Computed properties of La2Pd4Zn3Ge3 (P6/mmm)

The starting structure is that of LaPd2Ga3 (P6/mmm), with Ga replaced by equal parts of Zn and Ge in one ordered arrangement.

We optimised the atoms and lattice with plane-wave PBEsol in VASP, keeping the symmetry. For comparison we relaxed it with the machine-learned potential PET-OMat-S.

Computing times, on virtual CPUs of a shared server
Method | k-points | One run
PBEsol (VASP) | 7×7×4 | not given
r2SCAN (GPAW) | 7×7×4 | 14 min on 8 CPUs
PET-OMat-S | n/a | under 1 s on 1 CPU
One run is the wall time to compute the 12-atom cell from scratch, at fixed geometry with those k-points, plus any analysis of its bands, orbitals and charges, which differs between methods.

The density of states is a broadened average over interpolated bands, and can be 20% or more from the value at the Fermi level itself.

The crystal is hexagonal (P6/mmm). Its primitive cell in extended XYZ format, in Å:
12
Lattice="5.3929 0 0 -2.6965 4.6704 0 0 0 8.565" pbc="T T T"
Zn 2.696 0 4.283
Zn 1.348 2.335 4.283
Zn -1.348 2.335 4.283
Ge 2.696 0 0
Ge 1.348 2.335 0
Ge -1.348 2.335 0
Pd 2.696 1.557 6.37
Pd 0 3.114 6.37
Pd 2.696 1.557 2.195
Pd 0 3.114 2.195
La 0 0 6.655
La 0 0 1.91

Property | Method and value
Formation energy (eV/atom) | PBEsol gives −0.643, PET-OMat-S gives −0.639
Volume per atom (Å³) | PBEsol gives 17.98, PET-OMat-S gives 18.89
Bulk modulus (GPa) | PET-OMat-S gives 90
Density of states within 0.4 eV of E_F (states/eV per atom) | PBEsol gives 0.43

It has no band gap in PBEsol.

At 0 K, PET-OMat-S finds no imaginary vibration in a supercell of 48 atoms.